Relaxed structures: CuInS2

In CuInS2, every In atom was replaced by Al, Ga or Y. Each began in the structure of CuInS2, and the atoms and the lattice relaxed within its symmetry.

CuYS2 (I-42d), held on the lattice of CuInS2, relaxed in PBE (GPAW):
{"group": "I-42d", "cell": {"a": 5.58, "c": 11.238}, "sites": [["Cu", "4a", 0, 0, 0], ["S", "8d", 0.2079, 0.25, 0.125], ["Y", "4b", 0, 0, 0.5]]}
